Relaxed structures: AlTe

Hydrostatic pressure was applied to AlTe. The atoms and the lattice relaxed at each pressure.

AlTe (R3m), relaxed in PBEsol+D3(BJ) (GPAW):
{"group": "R3m", "cell": {"a": 4.007, "c": 24.842}, "sites": [["Al", "3a", 0, 0, 0.0967], ["Al", "3a", 0, 0, 0.9946], ["Te", "3a", 0, 0, 0.2757], ["Te", "3a", 0, 0, 0.4824]]}

AlTe (R3m), relaxed in LDA (SIESTA):
{"group": "R3m", "cell": {"a": 4.047, "c": 25.398}, "sites": [["Al", "3a", 0, 0, 0.0957], ["Al", "3a", 0, 0, 0.9956], ["Te", "3a", 0, 0, 0.2782], ["Te", "3a", 0, 0, 0.4798]]}

AlTe (R3m), at 2 GPa, relaxed in r2SCAN+D3(BJ) (VASP):
{"group": "R3m", "cell": {"a": 4.022, "c": 25.005}, "sites": [["Al", "3a", 0, 0, 0.0962], ["Al", "3a", 0, 0, 0.9951], ["Te", "3a", 0, 0, 0.2777], ["Te", "3a", 0, 0, 0.4804]]}

AlTe (R3m), at 2 GPa, relaxed in rev-vdW-DF2 (VASP):
{"group": "R3m", "cell": {"a": 4.037, "c": 24.896}, "sites": [["Al", "3a", 0, 0, 0.0054], ["Al", "3a", 0, 0, 0.9034], ["Te", "3a", 0, 0, 0.5178], ["Te", "3a", 0, 0, 0.7241]]}

AlTe (R3m), at 2 GPa, relaxed in PBEsol+D3(BJ) (GPAW):
{"group": "R3m", "cell": {"a": 3.951, "c": 24.271}, "sites": [["Al", "3a", 0, 0, 0.0974], ["Al", "3a", 0, 0, 0.9938], ["Te", "3a", 0, 0, 0.2734], ["Te", "3a", 0, 0, 0.4848]]}

AlTe (R3m), at 2 GPa, relaxed in r2SCAN+rVV10 (VASP):
{"group": "R3m", "cell": {"a": 4.029, "c": 25.051}, "sites": [["Al", "3a", 0, 0, 0.0962], ["Al", "3a", 0, 0, 0.995], ["Te", "3a", 0, 0, 0.2776], ["Te", "3a", 0, 0, 0.4805]]}

AlTe (R3m), at 2 GPa, relaxed in LDA (SIESTA):
{"group": "R3m", "cell": {"a": 3.992, "c": 24.611}, "sites": [["Al", "3a", 0, 0, 0.0055], ["Al", "3a", 0, 0, 0.9032], ["Te", "3a", 0, 0, 0.5171], ["Te", "3a", 0, 0, 0.7248]]}

AlTe (R3m), at 4 GPa, relaxed in r2SCAN+D3(BJ) (VASP):
{"group": "R3m", "cell": {"a": 3.975, "c": 24.475}, "sites": [["Al", "3a", 0, 0, 0.0968], ["Al", "3a", 0, 0, 0.9944], ["Te", "3a", 0, 0, 0.2757], ["Te", "3a", 0, 0, 0.4824]]}

AlTe (R3m), at 4 GPa, relaxed in rev-vdW-DF2 (VASP):
{"group": "R3m", "cell": {"a": 3.985, "c": 24.407}, "sites": [["Al", "3a", 0, 0, 0.0059], ["Al", "3a", 0, 0, 0.9029], ["Te", "3a", 0, 0, 0.5158], ["Te", "3a", 0, 0, 0.726]]}

AlTe (R3m), at 4 GPa, relaxed in PBEsol+D3(BJ) (GPAW):
{"group": "R3m", "cell": {"a": 3.901, "c": 23.935}, "sites": [["Al", "3a", 0, 0, 0.0976], ["Al", "3a", 0, 0, 0.9936], ["Te", "3a", 0, 0, 0.2719], ["Te", "3a", 0, 0, 0.4863]]}

AlTe (R3m), at 4 GPa, relaxed in r2SCAN+rVV10 (VASP):
{"group": "R3m", "cell": {"a": 3.982, "c": 24.521}, "sites": [["Al", "3a", 0, 0, 0.0056], ["Al", "3a", 0, 0, 0.9031], ["Te", "3a", 0, 0, 0.5175], ["Te", "3a", 0, 0, 0.7244]]}

AlTe (R3m), at 4 GPa, relaxed in LDA (SIESTA):
{"group": "R3m", "cell": {"a": 3.944, "c": 24.192}, "sites": [["Al", "3a", 0, 0, 0.0972], ["Al", "3a", 0, 0, 0.994], ["Te", "3a", 0, 0, 0.2736], ["Te", "3a", 0, 0, 0.4846]]}

AlTe (R3m), at 8 GPa, relaxed in r2SCAN+D3(BJ) (VASP):
{"group": "R3m", "cell": {"a": 3.893, "c": 23.845}, "sites": [["Al", "3a", 0, 0, 0.0974], ["Al", "3a", 0, 0, 0.9938], ["Te", "3a", 0, 0, 0.2733], ["Te", "3a", 0, 0, 0.4849]]}

AlTe (R3m), at 8 GPa, relaxed in rev-vdW-DF2 (VASP):
{"group": "R3m", "cell": {"a": 3.896, "c": 23.839}, "sites": [["Al", "3a", 0, 0, 0.0975], ["Al", "3a", 0, 0, 0.9937], ["Te", "3a", 0, 0, 0.2718], ["Te", "3a", 0, 0, 0.4865]]}

AlTe (R3m), at 8 GPa, relaxed in PBEsol+D3(BJ) (GPAW):
{"group": "R3m", "cell": {"a": 3.815, "c": 23.508}, "sites": [["Al", "3a", 0, 0, 0.0977], ["Al", "3a", 0, 0, 0.9934], ["Te", "3a", 0, 0, 0.27], ["Te", "3a", 0, 0, 0.4882]]}

AlTe (R3m), at 8 GPa, relaxed in r2SCAN+rVV10 (VASP):
{"group": "R3m", "cell": {"a": 3.9, "c": 23.895}, "sites": [["Al", "3a", 0, 0, 0.0062], ["Al", "3a", 0, 0, 0.9026], ["Te", "3a", 0, 0, 0.5151], ["Te", "3a", 0, 0, 0.7267]]}

AlTe (R3m), at 8 GPa, relaxed in LDA (SIESTA):
{"group": "R3m", "cell": {"a": 3.86, "c": 23.688}, "sites": [["Al", "3a", 0, 0, 0.0975], ["Al", "3a", 0, 0, 0.9937], ["Te", "3a", 0, 0, 0.2716], ["Te", "3a", 0, 0, 0.4867]]}
